Monoclinic GaAl4PAs4 from first principles

The starting structure is that of AlAs (F-43m), with 1/5 of the Al replaced by Ga and 1/5 of the As replaced by P in one ordered arrangement.

Method
Our DFT code relaxed the cell in HSE06, with our DFT code's soft PAW datasets, plane waves to 420 eV, Gaussian smearing of 0.02 eV. A copy was also relaxed with r2SCAN (our DFT code) and the machine-learned potential PET-OMAD-S.

Computing times, on virtual CPUs of a shared AMD EPYC server
Method | k-points | One run
HSE06 (our DFT code) | 6×5×6 | 74 s on 6 CPUs
HSE06 (VASP) | 4×3×4 | not given
r2SCAN (our DFT code) | 6×5×6 | 1.9 min on 1 CPU
rSCAN (VASP) | 6×5×6 | not given
HISS (our DFT code) | 3×3×3 | 74 s on 1 CPU
PET-OMAD-S | n/a | under 1 s on 1 CPU
One run is the wall time to compute the 10-atom cell from scratch, at fixed geometry with those k-points, plus any analysis of its bands, orbitals and charges, which differs between methods. Semilocal runs correct the energies, forces and stresses of HSE06 (VASP) for a coarse k-mesh, and a single run's time leaves them out.

The formation energy's elemental references include orthorhombic P.

Structure
The crystal is monoclinic (Cm). Its primitive cell in POSCAR format:
GaAl4PAs4
1.0
0 3.9902 0
-1.5327 0 5.4225
8.8292 -1.9951 5.4271
Al P Ga As
4 1 1 4
Direct
0.0001 0.0028 0.0002
0.5999 0.4032 0.1998
0.8001 0.1871 0.6002
0.3967 0.6065 0.7934
0.3001 0.9506 0.6002
0.2032 0.8 0.4065
0.4985 0.7518 0.997
0.1013 0.1495 0.2026
0.7015 0.5473 0.403
0.8985 0.3511 0.7971

Stability
At 0 K, PBEsol in our DFT code finds no imaginary vibration at the zone centre.

Properties
Property | Method and value
Band gap (eV) | HSE06 gives 2.06, r2SCAN gives 1.77
Formation energy (eV/atom) | HSE06 gives −0.609, r2SCAN gives −0.614, PET-OMAD-S gives −0.428
Volume per atom (Å³) | HSE06 gives 22.42, r2SCAN gives 22.36, PET-OMAD-S gives 22.33
Bulk modulus (GPa) | PET-OMAD-S gives 69

In HSE06 the gap is nearly direct; the valence edge is mainly As p; the conduction edge is mainly Al p and As s. GAM in the program VASP disagrees on the formation energy, giving 0.043 eV/atom.